Tetragonal YRu2GeP from first principles

The starting structure is a calculated one from the Open Quantum Materials Database.

How was it computed?
Structure relaxed by r2SCAN in our DFT code. Relaxed separately: PBEsol (our DFT code).

Computing times, on virtual CPUs of a shared AMD EPYC server
Method | k-points | One run
r2SCAN (our DFT code) | 10×10×10 | 53 s on 1 CPU
PBEsol (our DFT code) | 10×10×10 | 28 s on 1 CPU
LAK (VASP) | 10×10×10 | not given
HSE06 (our DFT code) | 8×8×8 | 47 s on 4 CPUs
HSE12s (our DFT code) | 8×8×8 | 72 s on 4 CPUs
PBEsol+DMFT (w2dynamics) | 12×12×12 | not given
One run is the wall time to compute the 5-atom cell from scratch, at fixed geometry with those k-points, plus any analysis of its bands, orbitals and charges, which differs between methods. DMFT's k-points and times are for primitive cells, which can have fewer atoms, and one run covers its bands and all the iterations of its loop.

The formation energy's elemental references include orthorhombic P. The plasma energy is the unscreened one, from the bands' slopes on the Fermi surface, which was sampled on a fine grid of its own, and not on the k-mesh. It is not the plasmon's energy, which is shifted by transitions between bands. Among metals that have been measured, Drude fits to optical data mostly come within 10% of such values for simple and noble metals. They are up to about 40% lower for transition metals and their compounds, and lower still for strongly correlated ones. The mean over directions is a root mean square. The resistivity is only the part that phonons cause in a perfect, ordered crystal, by the Boltzmann equation with harmonic phonons and no thermal expansion. In tests, half of 74 compounds measured 1.1 to 2 times r2SCAN's value, or 1.2 to 2.1 times PBEsol's, in part from their defects. A quarter measured more, carbides often several times as much, and a few about a third less than was computed. The mean over directions is the inverse of the mean conductivity, and is near a polycrystal's value.

Where are the atoms?
The crystal is tetragonal (I4mm). Its primitive cell in POSCAR format:
YRu2GeP
1.0
0 -4.1252 0
-4.1252 0 0
2.0626 -2.0626 -4.8635
P Ge Y Ru
1 1 1 2
Direct
0.634 0.366 0.732
0.376 0.624 0.2479
0.0007 0.9993 0.9987
0.7415 0.7585 0.5169
0.2415 0.2585 0.5169

What is known of its stability?
At 0 K, r2SCAN finds no imaginary vibration in a supercell of 320 atoms.

What does the calculation predict?
Method | Formation energy (eV/atom) | Volume per atom (Å³) | Resistivity from phonons at 300 K (mean over directions), in μΩ cm | Drude plasma energy (mean over directions), in eV
r2SCAN | −0.979 | 16.55 | 14.6 | 4.67
PBEsol | −0.941 | 16.25 | 13.5 | 4.65

It has no band gap in r2SCAN. It has none in HSE06 or HSE12s either. Dynamical mean-field theory (PBEsol+DMFT in w2dynamics; U = 4.7 eV and J = 0.62 eV on Ru d; a static U of 2 eV on P p) describes the paramagnet at 600 K. Such results depend on U and J, and some true Mott insulators stay metals. The paramagnet is a Fermi liquid. It has a mass enhancement of 1.1 and no large unscreened d moment.